Relaxed structures: Ti2Sn3S6Se4

In Ti2Sn3S6Se4, every Ti atom was replaced by Ge, Zr or Hf. Each began in the structure of Ti2Sn3S6Se4, and the atoms and the lattice relaxed within its symmetry.

Ti2Sn3S6Se4 (P3m1), relaxed in rev-vdW-DF2 (Quantum ESPRESSO):
{"group": "P3m1", "cell": {"a": 3.647, "c": 29.728}, "sites": [["S", "1b", "1/3", "2/3", 0.2542], ["S", "1b", "1/3", "2/3", 0.6449], ["S", "1c", "2/3", "1/3", 0.3513], ["S", "1c", "2/3", "1/3", 0.544], ["S", "1c", "2/3", "1/3", 0.7434], ["S", "1c", "2/3", "1/3", 0.9517], ["Se", "1b", "1/3", "2/3", 0.0583], ["Se", "1b", "1/3", "2/3", 0.4455], ["Se", "1b", "1/3", "2/3", 0.8499], ["Se", "1c", "2/3", "1/3", 0.16], ["Sn", "1a", 0, 0, 0.0024], ["Sn", "1a", 0, 0, 0.5946], ["Sn", "1a", 0, 0, 0.7941], ["Ti", "1a", 0, 0, 0.2122], ["Ti", "1a", 0, 0, 0.3935]]}

Ti2Sn3S6Se4 (P3m1), relaxed in vdW-DF2 (VASP):
{"group": "P3m1", "cell": {"a": 3.787, "c": 30.859}, "sites": [["S", "1b", "1/3", "2/3", 0.2525], ["S", "1b", "1/3", "2/3", 0.6444], ["S", "1c", "2/3", "1/3", 0.3537], ["S", "1c", "2/3", "1/3", 0.5463], ["S", "1c", "2/3", "1/3", 0.7441], ["S", "1c", "2/3", "1/3", 0.9519], ["Se", "1b", "1/3", "2/3", 0.0562], ["Se", "1b", "1/3", "2/3", 0.4445], ["Se", "1b", "1/3", "2/3", 0.8482], ["Se", "1c", "2/3", "1/3", 0.1617], ["Sn", "1a", 0, 0, 0.0013], ["Sn", "1a", 0, 0, 0.5954], ["Sn", "1a", 0, 0, 0.7934], ["Ti", "1a", 0, 0, 0.2128], ["Ti", "1a", 0, 0, 0.3936]]}

Ge2Sn3S6Se4 (P3m1), relaxed in rev-vdW-DF2 (Quantum ESPRESSO):
{"group": "P3m1", "cell": {"a": 3.675, "c": 29.459}, "sites": [["Ge", "1a", 0, 0, 0.2152], ["Ge", "1a", 0, 0, 0.3906], ["S", "1b", "1/3", "2/3", 0.2611], ["S", "1b", "1/3", "2/3", 0.6445], ["S", "1c", "2/3", "1/3", 0.3445], ["S", "1c", "2/3", "1/3", 0.5433], ["S", "1c", "2/3", "1/3", 0.7431], ["S", "1c", "2/3", "1/3", 0.9521], ["Se", "1b", "1/3", "2/3", 0.0591], ["Se", "1b", "1/3", "2/3", 0.441], ["Se", "1b", "1/3", "2/3", 0.85], ["Se", "1c", "2/3", "1/3", 0.1645], ["Sn", "1a", 0, 0, 0.003], ["Sn", "1a", 0, 0, 0.594], ["Sn", "1a", 0, 0, 0.794]]}

Ge2Sn3S6Se4 (P3m1), relaxed in vdW-DF2 (VASP):
{"group": "P3m1", "cell": {"a": 3.835, "c": 30.458}, "sites": [["Ge", "1a", 0, 0, 0.2151], ["Ge", "1a", 0, 0, 0.3915], ["S", "1b", "1/3", "2/3", 0.2608], ["S", "1b", "1/3", "2/3", 0.6442], ["S", "1c", "2/3", "1/3", 0.3456], ["S", "1c", "2/3", "1/3", 0.5456], ["S", "1c", "2/3", "1/3", 0.7437], ["S", "1c", "2/3", "1/3", 0.952], ["Se", "1b", "1/3", "2/3", 0.0568], ["Se", "1b", "1/3", "2/3", 0.4418], ["Se", "1b", "1/3", "2/3", 0.8483], ["Se", "1c", "2/3", "1/3", 0.1645], ["Sn", "1a", 0, 0, 0.0017], ["Sn", "1a", 0, 0, 0.595], ["Sn", "1a", 0, 0, 0.7933]]}

Zr2Sn3S6Se4 (P3m1), relaxed in rev-vdW-DF2 (Quantum ESPRESSO):
{"group": "P3m1", "cell": {"a": 3.735, "c": 29.86}, "sites": [["S", "1b", "1/3", "2/3", 0.2539], ["S", "1b", "1/3", "2/3", 0.649], ["S", "1c", "2/3", "1/3", 0.3518], ["S", "1c", "2/3", "1/3", 0.5505], ["S", "1c", "2/3", "1/3", 0.7444], ["S", "1c", "2/3", "1/3", 0.9476], ["Se", "1b", "1/3", "2/3", 0.0518], ["Se", "1b", "1/3", "2/3", 0.4531], ["Se", "1b", "1/3", "2/3", 0.8485], ["Se", "1c", "2/3", "1/3", 0.1526], ["Sn", "1a", 0, 0, 0.5998], ["Sn", "1a", 0, 0, 0.7939], ["Sn", "1a", 0, 0, 0.9972], ["Zr", "1a", 0, 0, 0.2075], ["Zr", "1a", 0, 0, 0.3984]]}

Zr2Sn3S6Se4 (P3m1), relaxed in vdW-DF2 (VASP):
{"group": "P3m1", "cell": {"a": 3.877, "c": 30.952}, "sites": [["S", "1b", "1/3", "2/3", 0.2525], ["S", "1b", "1/3", "2/3", 0.6484], ["S", "1c", "2/3", "1/3", 0.354], ["S", "1c", "2/3", "1/3", 0.5522], ["S", "1c", "2/3", "1/3", 0.7448], ["S", "1c", "2/3", "1/3", 0.9478], ["Se", "1b", "1/3", "2/3", 0.0501], ["Se", "1b", "1/3", "2/3", 0.4513], ["Se", "1b", "1/3", "2/3", 0.847], ["Se", "1c", "2/3", "1/3", 0.1552], ["Sn", "1a", 0, 0, 0.6004], ["Sn", "1a", 0, 0, 0.7932], ["Sn", "1a", 0, 0, 0.9963], ["Zr", "1a", 0, 0, 0.2083], ["Zr", "1a", 0, 0, 0.3984]]}

Ge2Sn3S6Se4 (P3m1), held on the lattice of Ti2Sn3S6Se4, relaxed in r2SCAN+D3(BJ) (VASP):
{"group": "P3m1", "cell": {"a": 3.63, "c": 29.895}, "sites": [["Ge", "1a", 0, 0, 0.2109], ["Ge", "1a", 0, 0, 0.3945], ["S", "1b", "1/3", "2/3", 0.2553], ["S", "1b", "1/3", "2/3", 0.6449], ["S", "1c", "2/3", "1/3", 0.35], ["S", "1c", "2/3", "1/3", 0.5464], ["S", "1c", "2/3", "1/3", 0.7448], ["S", "1c", "2/3", "1/3", 0.9519], ["Se", "1b", "1/3", "2/3", 0.0559], ["Se", "1b", "1/3", "2/3", 0.4436], ["Se", "1b", "1/3", "2/3", 0.8488], ["Se", "1c", "2/3", "1/3", 0.1617], ["Sn", "1a", 0, 0, 0.0014], ["Sn", "1a", 0, 0, 0.5957], ["Sn", "1a", 0, 0, 0.7942]]}

Ge2Sn3S6Se4 (P3m1), held on the lattice of Ti2Sn3S6Se4, relaxed in rev-vdW-DF2 (Quantum ESPRESSO):
{"group": "P3m1", "cell": {"a": 3.647, "c": 29.726}, "sites": [["Ge", "1a", 0, 0, 0.2138], ["Ge", "1a", 0, 0, 0.3918], ["S", "1b", "1/3", "2/3", 0.2596], ["S", "1b", "1/3", "2/3", 0.6452], ["S", "1c", "2/3", "1/3", 0.346], ["S", "1c", "2/3", "1/3", 0.5443], ["S", "1c", "2/3", "1/3", 0.7433], ["S", "1c", "2/3", "1/3", 0.9514], ["Se", "1b", "1/3", "2/3", 0.0581], ["Se", "1b", "1/3", "2/3", 0.4422], ["Se", "1b", "1/3", "2/3", 0.8498], ["Se", "1c", "2/3", "1/3", 0.1634], ["Sn", "1a", 0, 0, 0.0022], ["Sn", "1a", 0, 0, 0.5949], ["Sn", "1a", 0, 0, 0.794]]}

Ge2Sn3S6Se4 (P3m1), held on the lattice of Ti2Sn3S6Se4, relaxed in vdW-DF2 (VASP):
{"group": "P3m1", "cell": {"a": 3.787, "c": 30.859}, "sites": [["Ge", "1a", 0, 0, 0.2127], ["Ge", "1a", 0, 0, 0.3934], ["S", "1b", "1/3", "2/3", 0.2581], ["S", "1b", "1/3", "2/3", 0.6448], ["S", "1c", "2/3", "1/3", 0.3479], ["S", "1c", "2/3", "1/3", 0.5467], ["S", "1c", "2/3", "1/3", 0.7443], ["S", "1c", "2/3", "1/3", 0.9516], ["Se", "1b", "1/3", "2/3", 0.0558], ["Se", "1b", "1/3", "2/3", 0.4435], ["Se", "1b", "1/3", "2/3", 0.8484], ["Se", "1c", "2/3", "1/3", 0.1625], ["Sn", "1a", 0, 0, 0.001], ["Sn", "1a", 0, 0, 0.5959], ["Sn", "1a", 0, 0, 0.7936]]}
